Computed properties of FeMn2SnO6 (R3)

This crystal was built from CoMn2SnO6 (R3; itself made from MnNiO3 by substitution) by replacing Co by Fe.

How was it computed?
GPAW relaxed the cell in PBE, with GPAW's PBE PAW data sets, plane waves to 800 eV, Gaussian smearing of 0.1 eV. A copy was also relaxed with the machine-learned potential MACE-MPA-0.

Computing times, on virtual CPUs of a shared server
Method | k-points | One run
PBE (GPAW) | 7×7×7 | 6.7 min on 8 CPUs
r2SCAN+rVV10 (VASP) | 7×7×7 | not given
MACE-MPA-0 | n/a | under 1 s on 1 CPU
One run is the wall time to compute the 10-atom cell from scratch, at fixed geometry with those k-points, plus any analysis of its bands, orbitals and charges, which differs between methods.

A machine-learned potential finds that this structure, once disturbed, distorts and gains at least 14 meV per atom. The density of states is a broadened average over interpolated bands, and can be 20% or more from the value at the Fermi level itself. PBE often misses the gap of magnetic compounds like this one. The formation energy's elemental references include antiferromagnetic fcc Mn. Bulk FeMn2SnO6 was computed with parallel spins. At its relaxed geometry under PBE, one antiparallel start ends about 160 meV per magnetic atom lower, so the moment, gap and stability given are not the ground state's.

Where are the atoms?
The crystal is trigonal (R3). Its primitive cell in extended XYZ format, in Å:
10
Lattice="2.6295 1.5181 4.6356 -2.6295 1.5181 4.6356 0 -3.0362 4.6356" pbc="T T T"
O 0.974 -1.643 5.756
O -1.91 -0.022 5.756
O 0.936 1.666 5.756
O -1.121 1.403 8.047
O -0.654 -1.672 8.047
O 1.775 0.269 8.047
Mn 0 0 12.02
Mn 0 0 2.124
Fe 0 0 9.005
Sn 0 0 4.978

What does the calculation predict?
Method | Formation energy (eV/atom) | Spin moment per atom (μB) | Volume per atom (Å³) | Density of states at E_F (states/eV per atom)
PBE | −1.367 | 1.20 | 11.10 | 0.65
MACE-MPA-0 | n/a | n/a | 11.43 | n/a

It has no band gap in PBE, and the states at the Fermi level are mainly Fe d and Mn d. In Quantum ESPRESSO, PBE converged to another spin state.

What is known of its stability?
At 0 K, MACE-MPA-0 finds it unstable against strain.